Relaxed structures: PbNbAsO6

In PbNbAsO6, every Pb atom was replaced by Ca, Ge, Sr or Ba. Each began in the structure of PbNbAsO6, and the atoms and the lattice relaxed within its symmetry.

PbNbAsO6 (P312), relaxed in SCAN (VASP):
{"group": "P312", "cell": {"a": 5.184, "c": 5.274}, "sites": [["As", "1b", 0, 0, 0.5], ["Nb", "1f", "2/3", "1/3", 0.5], ["O", "6l", 0.3102, 0.0398, 0.2995], ["Pb", "1c", "1/3", "2/3", 0]]}

CaNbAsO6 (P312), relaxed in SCAN (VASP):
{"group": "P312", "cell": {"a": 5.127, "c": 4.956}, "sites": [["As", "1b", 0, 0, 0.5], ["Ca", "1c", "1/3", "2/3", 0], ["Nb", "1f", "2/3", "1/3", 0.5], ["O", "6l", 0.3094, 0.0285, 0.289]]}

GeNbAsO6 (P312), unstable to distortion according to a learned potential, relaxed in SCAN (VASP):
{"group": "P312", "cell": {"a": 5.14, "c": 4.814}, "sites": [["As", "1b", 0, 0, 0.5], ["Ge", "1c", "1/3", "2/3", 0], ["Nb", "1f", "2/3", "1/3", 0.5], ["O", "6l", 0.3099, 0.0279, 0.2834]]}

SrNbAsO6 (P312), relaxed in SCAN (VASP):
{"group": "P312", "cell": {"a": 5.165, "c": 5.316}, "sites": [["As", "1b", 0, 0, 0.5], ["Nb", "1f", "2/3", "1/3", 0.5], ["O", "6l", 0.3099, 0.0381, 0.3007], ["Sr", "1c", "1/3", "2/3", 0]]}

BaNbAsO6 (P312), relaxed in SCAN (VASP):
{"group": "P312", "cell": {"a": 5.197, "c": 5.698}, "sites": [["As", "1b", 0, 0, 0.5], ["Ba", "1c", "1/3", "2/3", 0], ["Nb", "1f", "2/3", "1/3", 0.5], ["O", "6l", 0.3105, 0.0463, 0.312]]}

CaNbAsO6 (P312), held on the lattice of PbNbAsO6, relaxed in PBE (VASP):
{"group": "P312", "cell": {"a": 5.212, "c": 5.416}, "sites": [["As", "1b", 0, 0, 0.5], ["Ca", "1c", "1/3", "2/3", 0], ["Nb", "1f", "2/3", "1/3", 0.5], ["O", "6l", 0.3154, 0.035, 0.3028]]}

CaNbAsO6 (P312), held on the lattice of PbNbAsO6, relaxed in SCAN (VASP):
{"group": "P312", "cell": {"a": 5.184, "c": 5.274}, "sites": [["As", "1b", 0, 0, 0.5], ["Ca", "1c", "1/3", "2/3", 0], ["Nb", "1f", "2/3", "1/3", 0.5], ["O", "6l", 0.3102, 0.0308, 0.3002]]}
